Tetragonal Pb2TcO4 from first principles

This crystal was built from Sr2TcO4 (I4/mmm) by replacing Sr by Pb.

Method
r2SCAN: meta-GGA DFT (VASP), gave the structure
MACE-MPA-0: machine-learned potential, relaxed for itself
LDA: plane-wave DFT (Quantum ESPRESSO), relaxed for itself

Computing times, on virtual CPUs of a shared Intel Xeon server
Method | k-points | One run
r2SCAN (VASP) | 10×10×10 | not given
LDA (Quantum ESPRESSO) | 10×10×10 | 1.9 min on 4 CPUs
r2SCAN+rVV10 (VASP) | 10×10×10 | not given
OFR2 (VASP) | 10×10×10 | not given
MACE-MPA-0 | n/a | under 1 s on 1 CPU
PBEsol+DMFT (w2dynamics) | 10×10×10 | not given
One run is the wall time to compute the 7-atom cell from scratch, at fixed geometry with those k-points, plus any analysis of its bands, orbitals and charges, which differs between methods. DMFT's k-points and times are for primitive cells, which can have fewer atoms, and one run covers its bands and all the iterations of its loop.

A machine-learned potential finds that this structure, once disturbed, distorts and gains at least 10 meV per atom. Optical values are for the mean permittivity over polarisations, from direct transitions, broadened by 0.1 eV or more, and lack excitons, local fields and phonons. They have a k-mesh of their own (16×16×16), which can leave them a few per cent off. Free electrons have Gaussian fillings of 0.2 eV here, and an assumed damping of 0.1 eV. In tests on known metals, the reflectance of orange or red light was typically 5 points off, but up to 30 in coloured ones such as copper and gold. In tests on known crystals, the index and extinction at 193 nm were typically 0.1 off, and at times 0.6. The density of states is a broadened average over interpolated bands, and can be 20% or more from the value at the Fermi level itself.

Structure
The crystal is tetragonal (I4/mmm). Its primitive cell in POSCAR format:
Pb2TcO4
1.0
0 -3.8565 0
-3.8565 0 0
1.9282 -1.9282 -6.622
O Pb Tc
4 2 1
Direct
0.5 0 0
0 0.5 0
0.1602 0.8398 0.6795
0.8398 0.1602 0.3205
0.3447 0.6553 0.3105
0.6553 0.3447 0.6895
0 0 0

Properties
Property | r2SCAN | MACE-MPA-0 | LDA
Formation energy (eV/atom) | −1.328 | −1.284 | −1.462
Volume per atom (Å³) | 14.07 | 14.33 | 13.48
Reflectance at 589 nm (%) | 26.9 | n/a | n/a
Refractive index at 589 nm | 2.91 | n/a | n/a
Extinction coefficient at 193 nm | 1.93 | n/a | n/a
Density of states at E_F (states/eV per atom) | 0.28 | n/a | 0.30

It has no band gap in r2SCAN, and the states at the Fermi level are mainly Tc d and O p. The hybrid HSE06 in the program VASP has no result, as it failed a test of convergence. Dynamical mean-field theory (PBEsol+DMFT in w2dynamics; U = 4.2 eV and J = 0.58 eV on Tc d; a static U of 8 eV on O p) describes the paramagnet at 600 K. Such results depend on U and J, and some true Mott insulators stay metals. The paramagnet is a metal whose quasiparticles are damped, so its mass enhancement is rough. It has a mass enhancement of 2.7 and unscreened d moments of up to 1.3 μB.

Stability
At 0 K, MACE-MPA-0 finds it unstable, with imaginary vibration at the zone centre (down to 83i cm⁻¹).